Magnetic moments of CaFe2AlC3 (P63/mmc)

The starting structure is that of DyAl3C3 (P63/mmc), with the Al on one of its sites replaced by Fe, and Dy replaced by Ca.

Method
VASP relaxed the atoms and the lattice in PBE, with PBE PAW potentials (C, Al, Ca_pv, Fe_pv), a 520 eV cutoff, Gaussian smearing of 0.1 eV and 9×9×2 k-points along the computed cell's own vectors. The spins are collinear and spin–orbit coupling is left out, so no moment has an orbital part. An atom's moment is the part within a sphere round it, so the atoms' moments needn't add up to the cell's.

Computing times, on virtual CPUs of a shared Intel Xeon server
Method | k-points | Work | Runs | Total CPU time
PBE (VASP) | 9×9×2 | 1 cell of 14 atoms, relaxed | 7 | 5.1 h
A total includes any relaxation, mostly from another method's geometry, and further runs for band edges, spin states, other properties or references, whose cells and meshes can differ.

The PBE formation energy is against the pure elements, each relaxed by the same method, and has no fitted corrections. In a test on known compounds, such values lay typically 0.05 eV per atom from measured enthalpies, and over 0.18 in one case of ten.

Structure
The crystal is hexagonal (P63/mmc). Its 14-atom cell in JSON:
{"lattice_angstrom": [[3.2977, 0.0, 0.0], [-1.6488, 2.8559, 0.0], [0.0, 0.0, 16.9019]], "species": ["C", "C", "C", "C", "C", "C", "Al", "Al", "Ca", "Ca", "Fe", "Fe", "Fe", "Fe"], "fractional": [[0.6667, 0.3333, 0.392], [0.3333, 0.6667, 0.608], [0.3333, 0.6667, 0.892], [0.6667, 0.3333, 0.108], [0.6667, 0.3333, 0.75], [0.3333, 0.6667, 0.25], [0.6667, 0.3333, 0.25], [0.3333, 0.6667, 0.75], [0.0, 0.0, 0.0], [0.0, 0.0, 0.5], [0.6667, 0.3333, 0.861], [0.3333, 0.6667, 0.139], [0.3333, 0.6667, 0.361], [0.6667, 0.3333, 0.639]]}

Spin moments in μB, in the same order of atoms:
PBE: 0.00 0.00 0.00 0.00 0.00 0.00 0.00 0.00 0.00 0.00 0.00 0.00 0.00 0.00

Results
Property | Method and value
Net spin moment of the 14-atom cell | PBE gives 0.00 μB
Formation energy | PBE gives 0.183 eV/atom
Volume | PBE gives 11.37 Å³ per atom

In PBE the state given has no atom with a moment of 0.1 μB or more, and no gap or one of under 0.1 eV. Its spins started with sizes of 3 μB on Fe. The crystal was first relaxed from a start with parallel spins, and two other patterns of signs were then tried at that geometry. Both ended with much the same moments as the first. An order that wasn't tried may lie lower. The relaxation kept the symmetry of the atoms and their starting spins. Any distortions of under 0.02 Å were then averaged out.

As the formation energy is positive, the crystal is unstable against its elements in this method.